Computed properties of Ni2Cu2InSb (P-6m2)

Ni2Cu2InSb was derived from Ni2Cu2InBi (P-6m2; itself made from Ni2In by substitution) by replacing Bi by Sb.

We optimised the atoms and lattice with plane-wave r2SCAN in our DFT code, keeping the symmetry. For comparison we relaxed it with the hybrid HSE06 (our DFT code), PBEsol (our DFT code) and the machine-learned potential PET-OMat-S.

Computing times, on virtual CPUs of a shared AMD EPYC server
Method | k-points | One run
r2SCAN (our DFT code) | 10×10×7 | 67 s on 1 CPU
r2SCAN (GPAW) | 10×10×7 | not given
PBEsol (our DFT code) | 10×10×7 | 42 s on 1 CPU
rSCAN (GPAW) | 10×10×7 | not given
HSE06 (our DFT code) | 8×8×6 | 94 s on 4 CPUs
PET-OMat-S | n/a | under 1 s on 1 CPU
One run is the wall time to compute the 6-atom cell from scratch, at fixed geometry with those k-points, plus any analysis of its bands, orbitals and charges, which differs between methods.

A machine-learned potential finds that this structure, once disturbed, distorts and gains at least 58 meV per atom. The properties listed below are for a state with no moment on Ni. HSE06 tends to make a metal's bands too wide and its moments too large, so a GGA is often nearer to measurement. The density of states is a broadened average over interpolated bands, and can be 20% or more from the value at the Fermi level itself.

The crystal is hexagonal (P-6m2). Its primitive cell in POSCAR format:
Ni2Cu2InSb
1.0
4.3574 0 0
-2.1787 3.7736 0
0 0 5.2327
Ni Cu In Sb
2 2 1 1
Direct
0.6667 0.3333 0.5
0.3333 0.6667 0
0 0 0.2558
0 0 0.7442
0.3333 0.6667 0.5
0.6667 0.3333 0

At 0 K, PBEsol finds it unstable against strain.

Method | Formation energy (eV/atom) | Volume per atom (Å³) | Density of states at E_F (states/eV per atom) | Highest phonon at Γ (cm⁻¹)
r2SCAN | −0.005 | 14.34 | 0.24 | n/a
HSE06 | −0.132 | 14.44 | 0.17 | n/a
PBEsol | −0.039 | 14.13 | 0.25 | 225
PET-OMat-S | −0.006 | 14.79 | n/a | 217

It has no band gap in r2SCAN. It has none in HSE06 either.